Relaxed structures: SiGe

The crystal structure of SiGe was changed from P3m1 to NiAs type, zinc blende or wurtzite. The composition was held, and the atoms and the lattice relaxed within each structure's symmetry.

SiGe (P3m1), relaxed in PBE (GPAW):
{"group": "P3m1", "cell": {"a": 3.962, "c": 12.986}, "sites": [["Ge", "1a", 0, 0, 0.4057], ["Ge", "1b", "1/3", "2/3", 0.6546], ["Ge", "1b", "1/3", "2/3", 0.8478], ["Ge", "1c", "2/3", "1/3", 0.1546], ["Si", "1a", 0, 0, 0.0917], ["Si", "1a", 0, 0, 0.5925], ["Si", "1a", 0, 0, 0.9102], ["Si", "1c", "2/3", "1/3", 0.343]]}
